Relaxed structures: RhPb2

In RhPb2, every Rh atom was replaced by Pd, Au or Hg. Each began in the structure of RhPb2, and the atoms and the lattice relaxed within its symmetry.

PdPb2 (I4/mcm), relaxed in PBE (GPAW):
{"group": "I4/mcm", "cell": {"a": 7.003, "c": 5.933}, "sites": [["Pb", "8h", 0.1628, 0.3372, 0], ["Pd", "4a", 0, 0, 0.25]]}

AuPb2 (I4/mcm), relaxed in r2SCAN (VASP):
{"group": "I4/mcm", "cell": {"a": 7.404, "c": 5.746}, "sites": [["Au", "4a", 0, 0, 0.25], ["Pb", "8h", 0.1594, 0.3406, 0.5]]}

AuPb2 (I4/mcm), relaxed in PBE (GPAW):
{"group": "I4/mcm", "cell": {"a": 7.453, "c": 5.813}, "sites": [["Au", "4a", 0, 0, 0.25], ["Pb", "8h", 0.1592, 0.3408, 0.5]]}

HgPb2 (I4/mcm), unstable to distortion according to a learned potential, relaxed in r2SCAN (VASP):
{"group": "I4/mcm", "cell": {"a": 7.597, "c": 6.068}, "sites": [["Hg", "4a", 0, 0, 0.25], ["Pb", "8h", 0.1576, 0.3424, 0.5]]}

HgPb2 (I4/mcm), unstable to distortion according to a learned potential, relaxed in PBE (GPAW):
{"group": "I4/mcm", "cell": {"a": 7.696, "c": 6.067}, "sites": [["Hg", "4a", 0, 0, 0.25], ["Pb", "8h", 0.1568, 0.3432, 0.5]]}

HgPb2 (I4/mcm), held on the lattice of RhPb2, relaxed in r2SCAN (VASP):
{"group": "I4/mcm", "cell": {"a": 6.736, "c": 5.883}, "sites": [["Hg", "4a", 0, 0, 0.25], ["Pb", "8h", 0.1549, 0.3451, 0]]}

HgPb2 (I4/mcm), held on the lattice of RhPb2, relaxed in PBE (GPAW):
{"group": "I4/mcm", "cell": {"a": 6.802, "c": 5.921}, "sites": [["Hg", "4a", 0, 0, 0.25], ["Pb", "8h", 0.1549, 0.3451, 0]]}
